Tetragonal PbLa2ZrO6 from first principles

PbLa2ZrO6 was derived from BaSc2ZrO6 (I-42m; itself made from LaAlO3 by substitution) by replacing Ba by Pb, then replacing Sc by La.

Structure relaxed by PBEsol in the program VASP. Relaxed separately: the machine-learned potential SevenNet-l3i5.

Computing times, on virtual CPUs of a shared server
Method | k-points | One run
PBEsol (VASP) | 6×6×6 | 5.6 min on 1 CPU
SevenNet-l3i5 | n/a | under 1 s on 1 CPU
One run is the wall time to compute the 10-atom cell from scratch, at fixed geometry with those k-points, plus any analysis of its bands, orbitals and charges, which differs between methods.

A machine-learned potential finds that this structure, once disturbed, distorts and gains at least 366 meV per atom. Spin-orbit coupling is left out of the properties listed below, though the crystal holds Pb.

The crystal is tetragonal (I-42m). Its primitive cell in POSCAR format:
PbLa2ZrO6
1.0
-2.9339 2.9339 4.7326
2.9339 -2.9339 4.7326
2.9339 2.9339 -4.7326
O La Zr Pb
6 2 1 1
Direct
0.6755 0.6755 0.6859
0.9896 0.9896 0.3141
0.0104 0.3245 0
0.3245 0.0104 0
0.5 0 0.5
0 0.5 0.5
0.75 0.25 0.5
0.25 0.75 0.5
0 0 0
0.5 0.5 0

La has 6 O at 2.35 to 2.37 Å; Zr has 4 O at 2.05 Å; Pb has 4 O at 2.93 Å.

At 0 K, SevenNet-l3i5 finds it unstable, with imaginary vibration at the zone centre (down to 270i cm⁻¹).

Method | Band gap (eV) | Formation energy (eV/atom) | Volume per atom (Å³)
PBEsol | 1.26 | −2.590 | 16.30
SevenNet-l3i5 | n/a | −2.548 | 17.20

In PBEsol the gap is nearly direct; the valence edge is mainly O p; the conduction edge is mainly Pb p and Zr d.